Relaxed structures: Mg2SiO4

In Mg2SiO4, a fraction x of the Si atoms was replaced by Sn. Every composition used one cell of 14 atoms with 2 of these sites, and the atoms and the lattice relaxed.

Mg2SiO4 (Fd-3m), relaxed in SOGGA11 (VASP):
{"group": "Fd-3m", "origin": 2, "cell": {"a": 8.127}, "sites": [["Mg", "16c", 0, 0, 0], ["O", "32e", 0.0065, 0.0065, 0.7435], ["Si", "8b", 0.125, 0.125, 0.625]]}

Mg4SnSiO8 (F-43m), relaxed in r2SCAN (VASP):
{"group": "F-43m", "cell": {"a": 8.338}, "sites": [["Mg", "16e", 0.1261, 0.1261, 0.3739], ["O", "16e", 0.133, 0.133, 0.633], ["O", "16e", 0.1342, 0.1342, 0.1342], ["Si", "4d", 0.25, 0.25, 0.75], ["Sn", "4a", 0, 0, 0]]}

Mg4SnSiO8 (F-43m), relaxed in SOGGA11 (VASP):
{"group": "F-43m", "cell": {"a": 8.425}, "sites": [["Mg", "16e", 0.1267, 0.1267, 0.3733], ["O", "16e", 0.1334, 0.1334, 0.1334], ["O", "16e", 0.1343, 0.1343, 0.6343], ["Si", "4d", 0.25, 0.25, 0.75], ["Sn", "4a", 0, 0, 0]]}

Mg4SnSiO8 (F-43m), relaxed in SCAN (VASP):
{"group": "F-43m", "cell": {"a": 8.318}, "sites": [["Mg", "16e", 0.1261, 0.1261, 0.3739], ["O", "16e", 0.1329, 0.1329, 0.6329], ["O", "16e", 0.1341, 0.1341, 0.1341], ["Si", "4d", 0.25, 0.25, 0.75], ["Sn", "4a", 0, 0, 0]]}

Mg2SnO4 (Fd-3m), relaxed in SOGGA11 (VASP):
{"group": "Fd-3m", "origin": 2, "cell": {"a": 8.654}, "sites": [["Mg", "16c", 0, 0, 0], ["O", "32e", 0.0069, 0.0069, 0.2431], ["Sn", "8b", 0.125, 0.125, 0.625]]}
